Relaxed structures: In3PAs2

One point defect at a time was put into In3PAs2: As vacancy (site 1 of 4); In vacancy (site 3 of 6); In vacancy (site 6 of 6). The perfect cell has 48 atoms. Its lattice was held, and the atoms relaxed.

In3PAs2 (P3m1), relaxed in r2SCAN:
{"group": "P3m1", "cell": {"a": 4.262, "c": 21.021}, "sites": [["As", "1a", 0, 0, 0.0377], ["As", "1a", 0, 0, 0.3767], ["As", "1c", "2/3", "1/3", 0.2072], ["As", "1c", "2/3", "1/3", 0.5462], ["In", "1a", 0, 0, 0.1636], ["In", "1a", 0, 0, 0.5026], ["In", "1a", 0, 0, 0.8331], ["In", "1c", "2/3", "1/3", 0.3331], ["In", "1c", "2/3", "1/3", 0.6722], ["In", "1c", "2/3", "1/3", 0.994], ["P", "1a", 0, 0, 0.7108], ["P", "1c", "2/3", "1/3", 0.8718]]}

In3PAs2 (P3m1), relaxed in PBEsol:
{"group": "P3m1", "cell": {"a": 4.244, "c": 20.958}, "sites": [["As", "1a", 0, 0, 0.0375], ["As", "1a", 0, 0, 0.3769], ["As", "1c", "2/3", "1/3", 0.2072], ["As", "1c", "2/3", "1/3", 0.5466], ["In", "1a", 0, 0, 0.1632], ["In", "1a", 0, 0, 0.5028], ["In", "1a", 0, 0, 0.8331], ["In", "1c", "2/3", "1/3", 0.333], ["In", "1c", "2/3", "1/3", 0.6727], ["In", "1c", "2/3", "1/3", 0.9934], ["P", "1a", 0, 0, 0.7109], ["P", "1c", "2/3", "1/3", 0.8716]]}

A neutral As vacancy (site 1 of 4) in In3PAs2 (P3m1), 48-atom cell, spin-polarized, relaxed in r2SCAN:
{"group": "P3m1", "cell": {"a": 8.523, "c": 21.021}, "sites": [["As", "1a", 0, 0, 0.9627], ["As", "1b", "1/3", "2/3", 0.4538], ["As", "1b", "1/3", "2/3", 0.7913], ["As", "3d", 0.0001, 0.5, 0.9601], ["As", "3d", 0.001, 0.5005, 0.6215], ["As", "3d", 0.3189, 0.1595, 0.4588], ["As", "3d", 0.3293, 0.1647, 0.7884], ["In", "1a", 0, 0, 0.1665], ["In", "1a", 0, 0, 0.5237], ["In", "1a", 0, 0, 0.8369], ["In", "1b", "1/3", "2/3", 0.0054], ["In", "1b", "1/3", "2/3", 0.3285], ["In", "1b", "1/3", "2/3", 0.6655], ["In", "3d", 0.3207, 0.1603, 0.6606], ["In", "3d", 0.3289, 0.1645, 0.3314], ["In", "3d", 0.3353, 0.1677, 0.0054], ["In", "3d", 0.5004, 0.0008, 0.1686], ["In", "3d", 0.5008, 0.0015, 0.833], ["In", "3d", 0.5012, 0.0024, 0.4954], ["P", "1a", 0, 0, 0.2891], ["P", "1b", "1/3", "2/3", 0.1288], ["P", "3d", 0.3342, 0.1671, 0.1281], ["P", "3d", 0.501, 0.0021, 0.2916]]}

A neutral As vacancy (site 1 of 4) in In3PAs2 (P3m1), 48-atom cell, spin-polarized, relaxed in PBEsol:
{"group": "P3m1", "cell": {"a": 8.488, "c": 20.958}, "sites": [["As", "1a", 0, 0, 0.9631], ["As", "1b", "1/3", "2/3", 0.4535], ["As", "1b", "1/3", "2/3", 0.7911], ["As", "3d", 0.0002, 0.5001, 0.9599], ["As", "3d", 0.001, 0.5005, 0.621], ["As", "3d", 0.3159, 0.1579, 0.4592], ["As", "3d", 0.3286, 0.1643, 0.7879], ["In", "1a", 0, 0, 0.1664], ["In", "1a", 0, 0, 0.527], ["In", "1a", 0, 0, 0.8374], ["In", "1b", "1/3", "2/3", 0.0056], ["In", "1b", "1/3", "2/3", 0.3284], ["In", "1b", "1/3", "2/3", 0.6652], ["In", "3d", 0.3189, 0.1594, 0.66], ["In", "3d", 0.3284, 0.1642, 0.3316], ["In", "3d", 0.3358, 0.1679, 0.0057], ["In", "3d", 0.5005, 0.001, 0.1688], ["In", "3d", 0.5009, 0.0018, 0.8326], ["In", "3d", 0.5015, 0.0031, 0.4949], ["P", "1a", 0, 0, 0.2888], ["P", "1b", "1/3", "2/3", 0.1292], ["P", "3d", 0.3344, 0.1672, 0.1283], ["P", "3d", 0.5012, 0.0024, 0.2919]]}

A neutral In vacancy (site 3 of 6) in In3PAs2 (P3m1), 48-atom cell, spin-polarized, relaxed in r2SCAN:
{"group": "P3m1", "cell": {"a": 8.523, "c": 21.021}, "sites": [["As", "1a", 0, 0, 0.6086], ["As", "1a", 0, 0, 0.9629], ["As", "1b", "1/3", "2/3", 0.4558], ["As", "1b", "1/3", "2/3", 0.7904], ["As", "3d", 0, 0.5, 0.9615], ["As", "3d", 0.3035, 0.1518, 0.4585], ["As", "3d", 0.3316, 0.1658, 0.791], ["As", "3d", 0.5015, 0.003, 0.622], ["In", "1a", 0, 0, 0.1683], ["In", "1a", 0, 0, 0.8369], ["In", "1b", "1/3", "2/3", 0.0066], ["In", "1b", "1/3", "2/3", 0.3298], ["In", "1b", "1/3", "2/3", 0.6629], ["In", "3d", 0.0002, 0.5001, 0.8349], ["In", "3d", 0.3206, 0.1603, 0.6634], ["In", "3d", 0.3318, 0.1659, 0.3327], ["In", "3d", 0.3342, 0.1671, 0.0068], ["In", "3d", 0.5001, 0.0002, 0.1692], ["In", "3d", 0.5042, 0.0084, 0.4946], ["P", "1a", 0, 0, 0.2901], ["P", "1b", "1/3", "2/3", 0.1291], ["P", "3d", 0.3338, 0.1669, 0.129], ["P", "3d", 0.5006, 0.0012, 0.2915]]}

A neutral In vacancy (site 3 of 6) in In3PAs2 (P3m1), 48-atom cell, spin-polarized, relaxed in PBEsol:
{"group": "P3m1", "cell": {"a": 8.488, "c": 20.958}, "sites": [["As", "1a", 0, 0, 0.6024], ["As", "1a", 0, 0, 0.9633], ["As", "1b", "1/3", "2/3", 0.4564], ["As", "1b", "1/3", "2/3", 0.7893], ["As", "3d", 0.0002, 0.5001, 0.9613], ["As", "3d", 0.2927, 0.1463, 0.4601], ["As", "3d", 0.3309, 0.1654, 0.7902], ["As", "3d", 0.5021, 0.0042, 0.6212], ["In", "1a", 0, 0, 0.1686], ["In", "1a", 0, 0, 0.8373], ["In", "1b", "1/3", "2/3", 0.0073], ["In", "1b", "1/3", "2/3", 0.3304], ["In", "1b", "1/3", "2/3", 0.6614], ["In", "3d", 0.0003, 0.5002, 0.8344], ["In", "3d", 0.3161, 0.1581, 0.6623], ["In", "3d", 0.3309, 0.1654, 0.334], ["In", "3d", 0.3348, 0.1674, 0.0073], ["In", "3d", 0.5002, 0.0003, 0.1701], ["In", "3d", 0.5059, 0.0119, 0.4935], ["P", "1a", 0, 0, 0.2905], ["P", "1b", "1/3", "2/3", 0.1299], ["P", "3d", 0.3341, 0.167, 0.1296], ["P", "3d", 0.5009, 0.0018, 0.2926]]}

A neutral In vacancy (site 6 of 6) in In3PAs2 (P3m1), 48-atom cell, spin-polarized, relaxed in r2SCAN:
{"group": "P3m1", "cell": {"a": 8.523, "c": 21.021}, "sites": [["As", "1a", 0, 0, 0.6251], ["As", "1a", 0, 0, 0.9598], ["As", "1b", "1/3", "2/3", 0.4546], ["As", "1b", "1/3", "2/3", 0.7786], ["As", "3d", 0.0015, 0.5008, 0.9605], ["As", "3d", 0.0316, 0.5158, 0.6282], ["As", "3d", 0.3352, 0.1676, 0.4563], ["As", "3d", 0.3363, 0.1681, 0.7911], ["In", "1a", 0, 0, 0.1672], ["In", "1a", 0, 0, 0.4995], ["In", "1a", 0, 0, 0.8325], ["In", "1b", "1/3", "2/3", 0.0064], ["In", "1b", "1/3", "2/3", 0.3288], ["In", "3d", 0.0018, 0.5009, 0.5032], ["In", "3d", 0.0121, 0.506, 0.8332], ["In", "3d", 0.333, 0.1665, 0.0047], ["In", "3d", 0.3334, 0.1667, 0.3299], ["In", "3d", 0.3425, 0.1713, 0.6633], ["In", "3d", 0.5004, 0.0007, 0.1674], ["P", "1a", 0, 0, 0.2901], ["P", "1b", "1/3", "2/3", 0.1286], ["P", "3d", 0.3333, 0.1667, 0.1275], ["P", "3d", 0.5003, 0.0006, 0.29]]}

A neutral In vacancy (site 6 of 6) in In3PAs2 (P3m1), 48-atom cell, spin-polarized, relaxed in PBEsol:
{"group": "P3m1", "cell": {"a": 8.488, "c": 20.958}, "sites": [["As", "1a", 0, 0, 0.4546], ["As", "1a", 0, 0, 0.773], ["As", "1c", "2/3", "1/3", 0.6258], ["As", "1c", "2/3", "1/3", 0.9589], ["As", "3d", 0.0028, 0.5014, 0.4572], ["As", "3d", 0.0041, 0.5021, 0.7905], ["As", "3d", 0.1453, 0.2907, 0.63], ["As", "3d", 0.1656, 0.3312, 0.9598], ["In", "1a", 0, 0, 0.0068], ["In", "1a", 0, 0, 0.3285], ["In", "1c", "2/3", "1/3", 0.1674], ["In", "1c", "2/3", "1/3", 0.5002], ["In", "1c", "2/3", "1/3", 0.8312], ["In", "3d", 0.0002, 0.5001, 0.3304], ["In", "3d", 0.0128, 0.5064, 0.6625], ["In", "3d", 0.1585, 0.317, 0.8324], ["In", "3d", 0.1652, 0.3303, 0.5049], ["In", "3d", 0.1672, 0.3344, 0.1674], ["In", "3d", 0.5002, 0.0005, 0.0044], ["P", "1a", 0, 0, 0.1291], ["P", "1c", "2/3", "1/3", 0.2905], ["P", "3d", 0.1671, 0.3342, 0.2902], ["P", "3d", 0.5001, 0.0001, 0.1274]]}
